Relaxed structures: Na4HgP2

Films of Na4HgP2 with (11-20) faces were cut to different thicknesses. Each has the bulk's composition, and bare surfaces. The in-plane lattice was held at the bulk's, and all atoms relaxed.

The (11-20) surface of Na4HgP2 (R-3m), 5.0 Å film, relaxed in PBEsol (VASP):
14
Lattice="8.9372 0 0 -2.7641 8.1529 0 0 0 15.4851" pbc="T T F"
Na 6.662 1.112 6.44
Na -0.489 7.041 6.44
Na 2.639 2.507 6.486
Na 3.534 5.646 6.486
Hg -1.382 4.076 6.82
P 5.258 3.446 6.884
P 0.915 4.707 6.884
P 2.297 0.63 8.601
P 3.876 7.523 8.601
Hg 0 0 8.665
Na 4.916 1.569 9
Na 0.893 2.965 9.046
Na 5.28 5.188 9.046
Na 1.257 6.584 9

The (11-20) surface of Na4HgP2 (R-3m), 7.5 Å film, relaxed in PBEsol (VASP):
21
Lattice="8.9372 0 0 -2.7641 8.1529 0 0 0 17.9703" pbc="T T F"
Hg -1.382 4.076 6.417
Na 2.593 2.576 6.531
P 5.284 3.351 6.532
P 0.889 4.802 6.532
Na 3.58 5.577 6.531
Na 6.697 1.01 6.661
Na -0.524 7.143 6.661
Hg 0 0 8.985
P 2.258 0.746 8.985
Na 4.877 1.838 8.985
Na 0.564 3.286 8.985
Na 5.609 4.867 8.985
Na 1.296 6.315 8.985
P 3.915 7.407 8.985
Na 6.697 1.01 11.309
Na -0.524 7.143 11.309
Na 2.593 2.576 11.439
P 5.284 3.351 11.439
P 0.889 4.802 11.439
Na 3.58 5.577 11.439
Hg -1.382 4.076 11.553

The (11-20) surface of Na4HgP2 (R-3m), 9.9 Å film, relaxed in PBEsol (VASP):
28
Lattice="8.9372 0 0 -2.7641 8.1529 0 0 0 20.4554" pbc="T T F"
Na 6.646 0.995 6.551
Na 2.593 2.574 6.558
Hg -1.382 4.076 6.551
Na 3.58 5.578 6.558
Na -0.473 7.158 6.551
P 5.285 3.353 6.666
P 0.888 4.8 6.666
Hg 0 0 8.834
P 2.262 0.743 8.828
P 3.911 7.41 8.828
Na 4.958 1.736 9.053
Na 0.638 3.259 9.054
Na 5.535 4.894 9.054
Na 1.216 6.417 9.053
Na 6.917 0.818 11.402
Na 2.598 2.34 11.403
Na 3.575 5.813 11.403
Na -0.744 7.335 11.402
P 5.293 3.334 11.627
Hg -1.382 4.076 11.621
P 0.88 4.819 11.627
P 2.27 0.724 13.79
P 3.903 7.429 13.79
Hg 0 0 13.904
Na 4.962 1.502 13.898
Na 0.909 3.082 13.904
Na 5.264 5.071 13.904
Na 1.211 6.651 13.898

The (11-20) surface of Na4HgP2 (R-3m), 12.4 Å film, relaxed in PBEsol (VASP):
35
Lattice="8.9372 0 0 -2.7641 8.1529 0 0 0 22.9405" pbc="T T F"
Na 2.604 2.571 6.534
Hg -1.382 4.076 6.475
Na 3.569 5.582 6.534
Na 6.68 0.997 6.592
P 5.285 3.346 6.588
P 0.888 4.807 6.588
Na -0.507 7.156 6.592
Hg 0 0 8.915
P 2.262 0.746 8.903
P 3.911 7.407 8.903
Na 4.947 1.757 9.019
Na 0.655 3.266 8.981
Na 5.518 4.887 8.981
Na 1.226 6.396 9.019
Na 6.818 0.806 11.47
Na 2.559 2.407 11.47
P 5.292 3.329 11.47
Hg -1.382 4.076 11.47
P 0.881 4.824 11.47
Na 3.614 5.746 11.47
Na -0.645 7.347 11.47
Na 4.947 1.757 13.921
Na 1.226 6.396 13.921
Hg 0 0 14.025
P 2.262 0.746 14.038
Na 0.655 3.266 13.96
Na 5.518 4.887 13.96
P 3.911 7.407 14.038
Na 6.68 0.997 16.348
Na -0.507 7.156 16.348
Na 2.604 2.571 16.406
P 5.285 3.346 16.353
P 0.888 4.807 16.353
Na 3.569 5.582 16.406
Hg -1.382 4.076 16.466
